Relaxed structures: Cs2LiTlCl6

One point defect at a time was put into Cs2LiTlCl6: Cl vacancy; Cs vacancy. The perfect cell has 30 atoms. Its lattice was held, and the atoms relaxed.

Cs2LiTlCl6 (Fm-3m), relaxed in r2SCAN (VASP):
{"group": "Fm-3m", "cell": {"a": 10.426}, "sites": [["Cl", "24e", 0, 0, 0.2499], ["Cs", "8c", 0.25, 0.25, 0.25], ["Li", "4a", 0, 0, 0], ["Tl", "4b", 0, 0, 0.5]]}

Cs2LiTlCl6 (Fm-3m), relaxed in PBEsol (VASP):
{"group": "Fm-3m", "cell": {"a": 10.321}, "sites": [["Cl", "24e", 0, 0, 0.2488], ["Cs", "8c", 0.25, 0.25, 0.25], ["Li", "4a", 0, 0, 0], ["Tl", "4b", 0, 0, 0.5]]}

A neutral Cl vacancy in Cs2LiTlCl6 (Fm-3m), 30-atom cell, spin-polarized, relaxed in r2SCAN (VASP):
{"group": "Fmm2", "cell": {"a": 10.426, "b": 31.278, "c": 10.426}, "sites": [["Cl", "4a", 0, 0, 0.4154], ["Cl", "8c", 0, 0.084, 0.6781], ["Cl", "8c", 0, 0.0869, 0.1537], ["Cl", "8c", 0, 0.1662, 0.4182], ["Cl", "8c", 0, 0.1685, 0.9177], ["Cl", "8c", 0, 0.2494, 0.1669], ["Cl", "8d", 0.2303, 0, 0.6797], ["Cl", "16e", 0.2497, 0.1673, 0.6678], ["Cs", "8b", 0.25, 0.25, 0.4174], ["Cs", "16e", 0.2421, 0.0851, 0.4179], ["Li", "4a", 0, 0, 0.6377], ["Li", "8c", 0, 0.1672, 0.1629], ["Tl", "4a", 0, 0, 0.1617], ["Tl", "8c", 0, 0.1673, 0.6687]]}

A neutral Cl vacancy in Cs2LiTlCl6 (Fm-3m), 30-atom cell, spin-polarized, relaxed in PBEsol (VASP):
{"group": "Fmm2", "cell": {"a": 10.321, "b": 30.963, "c": 10.321}, "sites": [["Cl", "4a", 0, 0, 0.4191], ["Cl", "8c", 0, 0.083, 0.6805], ["Cl", "8c", 0, 0.0867, 0.1478], ["Cl", "8c", 0, 0.1654, 0.4166], ["Cl", "8c", 0, 0.1688, 0.919], ["Cl", "8c", 0, 0.2491, 0.1658], ["Cl", "8d", 0.2321, 0, 0.6796], ["Cl", "16e", 0.2489, 0.1669, 0.1672], ["Cs", "8b", 0.25, 0.25, 0.4169], ["Cs", "16e", 0.2409, 0.0853, 0.4173], ["Li", "4a", 0, 0, 0.6427], ["Li", "8c", 0, 0.1672, 0.1648], ["Tl", "4a", 0, 0, 0.1649], ["Tl", "8c", 0, 0.167, 0.6691]]}

A neutral Cs vacancy in Cs2LiTlCl6 (Fm-3m), 30-atom cell, spin-polarized, relaxed in r2SCAN (VASP):
{"group": "I-4m2", "cell": {"a": 7.372, "c": 31.278}, "sites": [["Cl", "4e", 0, 0, 0.0831], ["Cl", "4e", 0, 0, 0.2497], ["Cl", "4e", 0, 0, 0.4166], ["Cl", "8g", 0.2495, 0.2495, 0.5], ["Cl", "16j", 0.2468, 0.253, 0.3346], ["Cs", "2c", 0, 0.5, 0.25], ["Cs", "4f", 0, 0.5, 0.0825], ["Cs", "4f", 0, 0.5, 0.5846], ["Li", "2b", 0, 0, 0.5], ["Li", "4e", 0, 0, 0.1706], ["Tl", "2a", 0, 0, 0], ["Tl", "4e", 0, 0, 0.3323]]}

A neutral Cs vacancy in Cs2LiTlCl6 (Fm-3m), 30-atom cell, spin-polarized, relaxed in PBEsol (VASP) (doubtful):
{"group": "I-4m2", "cell": {"a": 7.298, "c": 30.963}, "sites": [["Cl", "4e", 0, 0, 0.0832], ["Cl", "4e", 0, 0, 0.25], ["Cl", "4e", 0, 0, 0.417], ["Cl", "8g", 0.2482, 0.2482, 0.5], ["Cl", "16j", 0.2441, 0.2527, 0.1644], ["Cs", "2c", 0, 0.5, 0.25], ["Cs", "4f", 0, 0.5, 0.0819], ["Cs", "4f", 0, 0.5, 0.5843], ["Li", "2b", 0, 0, 0.5], ["Li", "4e", 0, 0, 0.1703], ["Tl", "2a", 0, 0, 0], ["Tl", "4e", 0, 0, 0.3322]]}
